Hexagonal SrPd2Al3 from first principles

This crystal was derived from SrCu2Al3 (P6/mmm) by replacing Cu by Pd.

How was it computed?
r2SCAN: meta-GGA DFT (our DFT code), gave the structure
HSE06: hybrid DFT (our DFT code), relaxed for itself
PBEsol: plane-wave DFT (our DFT code), relaxed for itself

Computing times, on virtual CPUs of a shared Intel Xeon server
Method | k-points | One run
r2SCAN (our DFT code) | 7×7×9 | 51 s on 1 CPU
PBEsol (our DFT code) | 7×7×9 | 38 s on 1 CPU
r2SCAN+rVV10 (our DFT code) | 7×7×9 | 34 s on 1 CPU
MS-B86bl (VASP) | 7×7×9 | not given
HSE06 (our DFT code) | 6×6×7 | 82 s on 2 CPUs
One run is the wall time to compute the 6-atom cell from scratch, at fixed geometry with those k-points, plus any analysis of its bands, orbitals and charges, which differs between methods.

HSE06 tends to make a metal's bands too wide and its moments too large, so a GGA is often nearer to measurement. The density of states is a broadened average over interpolated bands, and can be 20% or more from the value at the Fermi level itself.

What does the calculation predict?
Formation energy (eV/atom): r2SCAN gives −0.715, HSE06 gives −0.784, PBEsol gives −0.689
Volume per atom (Å³): r2SCAN gives 18.85, HSE06 gives 18.94, PBEsol gives 18.52
Bulk modulus (GPa): HSE06 gives 92, PBEsol gives 96
Density of states at E_F (states/eV per atom): r2SCAN gives 0.55, HSE06 gives 0.50, PBEsol gives 0.60
Shear modulus (GPa): HSE06 gives 46, PBEsol gives 47
Debye temperature from elasticity (K): HSE06 gives 357, PBEsol gives 361

It has no band gap in r2SCAN, and the states at the Fermi level are mainly Al p. It has none in HSE06 either. The machine-learned potential SevenNet-l3i5 disagrees on the shear modulus, giving 28 GPa.

What is known of its stability?
At 0 K, r2SCAN finds no imaginary vibration at the zone centre.

Where are the atoms?
The crystal is hexagonal (P6/mmm). Its primitive cell in JSON:
{"lattice_angstrom": [[5.5773, 0.0, 0.0], [-2.7887, 4.8301, 0.0], [0.0, 0.0, 4.1975]], "species": ["Al", "Al", "Al", "Pd", "Pd", "Sr"], "fractional": [[0.5, 0.0, 0.5], [0.5, 0.5, 0.5], [0.0, 0.5, 0.5], [0.3333, 0.6667, 0.0], [0.6667, 0.3333, 0.0], [0.0, 0.0, 0.0]]}